Relaxed structures: HfTiGe2O8

A uniaxial stress strained HfTiGe2O8 along [010]. Positive strain is tensile. Indices refer to the conventional cell of the ordered crystal (Pm). The atoms and the rest of the lattice relaxed, so that the only stress is the imposed one.

HfTiGe2O8 (Pm), relaxed in PBEsol (VASP):
{"group": "Pm", "cell": {"a": 6.004, "b": 3.776, "c": 8.905, "beta": 90.06}, "sites": [["Ge", "1a", 0.4944, 0, 0.1269], ["Ge", "1b", 0.0055, 0.5, 0.6475], ["Hf", "1a", 0.9952, 0, 0.3598], ["O", "1a", 0.003, 0, 0.6001], ["O", "1a", 0.2464, 0, 0.2291], ["O", "1a", 0.5034, 0, 0.9205], ["O", "1a", 0.7292, 0, 0.2429], ["O", "1b", 0.0017, 0.5, 0.4387], ["O", "1b", 0.2606, 0.5, 0.7443], ["O", "1b", 0.4979, 0.5, 0.0797], ["O", "1b", 0.7572, 0.5, 0.7519], ["Ti", "1b", 0.5054, 0.5, 0.8586]]}

HfTiGe2O8 (Pm), +0.8% uniaxial strain along [010], relaxed in PBEsol (VASP):
{"group": "Pm", "cell": {"a": 6.011, "b": 3.808, "c": 8.849, "beta": 90.04}, "sites": [["Ge", "1a", 0.4946, 0, 0.1266], ["Ge", "1b", 0.0054, 0.5, 0.6474], ["Hf", "1a", 0.9953, 0, 0.3604], ["O", "1a", 0.0033, 0, 0.6008], ["O", "1a", 0.2472, 0, 0.2297], ["O", "1a", 0.5032, 0, 0.9197], ["O", "1a", 0.73, 0, 0.2423], ["O", "1b", 0.0005, 0.5, 0.438], ["O", "1b", 0.2605, 0.5, 0.7441], ["O", "1b", 0.4977, 0.5, 0.0802], ["O", "1b", 0.7571, 0.5, 0.7518], ["Ti", "1b", 0.5052, 0.5, 0.859]]}

HfTiGe2O8 (Pm), +1.6% uniaxial strain along [010], relaxed in PBEsol (VASP):
{"group": "Pm", "cell": {"a": 6.017, "b": 3.838, "c": 8.798, "beta": 90.03}, "sites": [["Ge", "1a", 0.4947, 0, 0.1264], ["Ge", "1b", 0.0054, 0.5, 0.6473], ["Hf", "1a", 0.9952, 0, 0.3609], ["O", "1a", 0.0035, 0, 0.6015], ["O", "1a", 0.2475, 0, 0.2299], ["O", "1a", 0.5031, 0, 0.919], ["O", "1a", 0.7302, 0, 0.2421], ["O", "1b", 0.2607, 0.5, 0.7438], ["O", "1b", 0.4975, 0.5, 0.0807], ["O", "1b", 0.7572, 0.5, 0.7519], ["O", "1b", 0.9999, 0.5, 0.4372], ["Ti", "1b", 0.5051, 0.5, 0.8594]]}

HfTiGe2O8 (Pm), +2.4% uniaxial strain along [010], relaxed in PBEsol (VASP):
{"group": "Pm", "cell": {"a": 6.023, "b": 3.869, "c": 8.748, "beta": 90.02}, "sites": [["Ge", "1a", 0.4947, 0, 0.1262], ["Ge", "1b", 0.0054, 0.5, 0.6472], ["Hf", "1a", 0.9952, 0, 0.3614], ["O", "1a", 0.0035, 0, 0.6021], ["O", "1a", 0.2478, 0, 0.2301], ["O", "1a", 0.5029, 0, 0.9183], ["O", "1a", 0.7303, 0, 0.2419], ["O", "1b", 0.2608, 0.5, 0.7434], ["O", "1b", 0.4973, 0.5, 0.0811], ["O", "1b", 0.7575, 0.5, 0.7521], ["O", "1b", 0.9994, 0.5, 0.4365], ["Ti", "1b", 0.5051, 0.5, 0.8597]]}

HfTiGe2O8 (Pm), +2.4% uniaxial strain along [010], other dimensions held, relaxed in PBEsol (VASP):
{"group": "Pm", "cell": {"a": 6.006, "b": 3.869, "c": 8.903, "beta": 90.1}, "sites": [["Ge", "1a", 0.4971, 0, 0.1259], ["Ge", "1b", 0.0025, 0.5, 0.6462], ["Hf", "1a", 0.9979, 0, 0.3616], ["O", "1a", 0.0016, 0, 0.5996], ["O", "1a", 0.2535, 0, 0.2337], ["O", "1a", 0.5019, 0, 0.9204], ["O", "1a", 0.736, 0, 0.239], ["O", "1b", 0.2557, 0.5, 0.7465], ["O", "1b", 0.4982, 0.5, 0.0792], ["O", "1b", 0.753, 0.5, 0.7501], ["O", "1b", 0.9999, 0.5, 0.4377], ["Ti", "1b", 0.5027, 0.5, 0.8601]]}
